Relaxed structures: Sm2Rh6BC

In Sm2Rh6BC, every Sm atom was replaced by Y, La or Gd. Each began in the structure of Sm2Rh6BC, and the atoms and the lattice relaxed within its symmetry.

Sm2Rh6BC (Fm-3m), spin-polarized, relaxed in LDA+U (VASP):
{"group": "Fm-3m", "cell": {"a": 8.296}, "sites": [["B", "4b", 0, 0, 0.5], ["C", "4a", 0, 0, 0], ["Rh", "24e", 0, 0, 0.2468], ["Sm", "8c", 0.25, 0.25, 0.25]]}

Sm2Rh6BC (Fm-3m), spin-polarized, relaxed in HSE06 (our DFT code):
{"group": "Fm-3m", "cell": {"a": 8.352}, "sites": [["B", "4b", 0, 0, 0.5], ["C", "4a", 0, 0, 0], ["Rh", "24e", 0, 0, 0.2464], ["Sm", "8c", 0.25, 0.25, 0.25]]}

Sm2Rh6BC (Fm-3m), spin-polarized, relaxed in HISS (our DFT code):
{"group": "Fm-3m", "cell": {"a": 8.332}, "sites": [["B", "4b", 0, 0, 0.5], ["C", "4a", 0, 0, 0], ["Rh", "24e", 0, 0, 0.2462], ["Sm", "8c", 0.25, 0.25, 0.25]]}

Y2Rh6BC (Fm-3m), relaxed in r2SCAN (our DFT code):
{"group": "Fm-3m", "cell": {"a": 8.326}, "sites": [["B", "4b", 0, 0, 0.5], ["C", "4a", 0, 0, 0], ["Rh", "24e", 0, 0, 0.2471], ["Y", "8c", 0.25, 0.25, 0.25]]}

Y2Rh6BC (Fm-3m), relaxed in MS1 (VASP):
{"group": "Fm-3m", "cell": {"a": 8.319}, "sites": [["B", "4b", 0, 0, 0.5], ["C", "4a", 0, 0, 0], ["Rh", "24e", 0, 0, 0.2471], ["Y", "8c", 0.25, 0.25, 0.25]]}

Y2Rh6BC (Fm-3m), relaxed in HSE06 (our DFT code):
{"group": "Fm-3m", "cell": {"a": 8.288}, "sites": [["B", "4b", 0, 0, 0.5], ["C", "4a", 0, 0, 0], ["Rh", "24e", 0, 0, 0.2468], ["Y", "8c", 0.25, 0.25, 0.25]]}

Y2Rh6BC (Fm-3m), relaxed in HISS (our DFT code):
{"group": "Fm-3m", "cell": {"a": 8.264}, "sites": [["B", "4b", 0, 0, 0.5], ["C", "4a", 0, 0, 0], ["Rh", "24e", 0, 0, 0.2467], ["Y", "8c", 0.25, 0.25, 0.25]]}

La2Rh6BC (Fm-3m), relaxed in r2SCAN (our DFT code):
{"group": "Fm-3m", "cell": {"a": 8.49}, "sites": [["B", "4b", 0, 0, 0.5], ["C", "4a", 0, 0, 0], ["La", "8c", 0.25, 0.25, 0.25], ["Rh", "24e", 0, 0, 0.2465]]}

La2Rh6BC (Fm-3m), relaxed in MS1 (VASP):
{"group": "Fm-3m", "cell": {"a": 8.463}, "sites": [["B", "4b", 0, 0, 0.5], ["C", "4a", 0, 0, 0], ["La", "8c", 0.25, 0.25, 0.25], ["Rh", "24e", 0, 0, 0.2466]]}

La2Rh6BC (Fm-3m), relaxed in HSE06 (our DFT code):
{"group": "Fm-3m", "cell": {"a": 8.447}, "sites": [["B", "4b", 0, 0, 0.5], ["C", "4a", 0, 0, 0], ["La", "8c", 0.25, 0.25, 0.25], ["Rh", "24e", 0, 0, 0.2461]]}

La2Rh6BC (Fm-3m), relaxed in HISS (our DFT code):
{"group": "Fm-3m", "cell": {"a": 8.431}, "sites": [["B", "4b", 0, 0, 0.5], ["C", "4a", 0, 0, 0], ["La", "8c", 0.25, 0.25, 0.25], ["Rh", "24e", 0, 0, 0.2459]]}

Gd2Rh6BC (Fm-3m), spin-polarized, relaxed in LDA+U (VASP):
{"group": "Fm-3m", "cell": {"a": 8.256}, "sites": [["B", "4b", 0, 0, 0.5], ["C", "4a", 0, 0, 0], ["Gd", "8c", 0.25, 0.25, 0.25], ["Rh", "24e", 0, 0, 0.2469]]}

Gd2Rh6BC (Fm-3m), spin-polarized, relaxed in MS1 (VASP):
{"group": "Fm-3m", "cell": {"a": 8.336}, "sites": [["B", "4b", 0, 0, 0.5], ["C", "4a", 0, 0, 0], ["Gd", "8c", 0.25, 0.25, 0.25], ["Rh", "24e", 0, 0, 0.2471]]}

La2Rh6BC (Fm-3m), held on the lattice of Sm2Rh6BC, relaxed in PBEsol (our DFT code):
{"group": "Fm-3m", "cell": {"a": 8.329}, "sites": [["B", "4b", 0, 0, 0.5], ["C", "4a", 0, 0, 0], ["La", "8c", 0.25, 0.25, 0.25], ["Rh", "24e", 0, 0, 0.2467]]}

La2Rh6BC (Fm-3m), held on the lattice of Sm2Rh6BC, relaxed in r2SCAN (our DFT code):
{"group": "Fm-3m", "cell": {"a": 8.413}, "sites": [["B", "4b", 0, 0, 0.5], ["C", "4a", 0, 0, 0], ["La", "8c", 0.25, 0.25, 0.25], ["Rh", "24e", 0, 0, 0.2468]]}

La2Rh6BC (Fm-3m), held on the lattice of Sm2Rh6BC, relaxed in MS1 (VASP):
{"group": "Fm-3m", "cell": {"a": 8.383}, "sites": [["B", "4b", 0, 0, 0.5], ["C", "4a", 0, 0, 0], ["La", "8c", 0.25, 0.25, 0.25], ["Rh", "24e", 0, 0, 0.247]]}

La2Rh6BC (Fm-3m), held on the lattice of Sm2Rh6BC, relaxed in HSE06 (our DFT code):
{"group": "Fm-3m", "cell": {"a": 8.352}, "sites": [["B", "4b", 0, 0, 0.5], ["C", "4a", 0, 0, 0], ["La", "8c", 0.25, 0.25, 0.25], ["Rh", "24e", 0, 0, 0.2465]]}

La2Rh6BC (Fm-3m), held on the lattice of Sm2Rh6BC, relaxed in HISS (our DFT code):
{"group": "Fm-3m", "cell": {"a": 8.332}, "sites": [["B", "4b", 0, 0, 0.5], ["C", "4a", 0, 0, 0], ["La", "8c", 0.25, 0.25, 0.25], ["Rh", "24e", 0, 0, 0.2464]]}
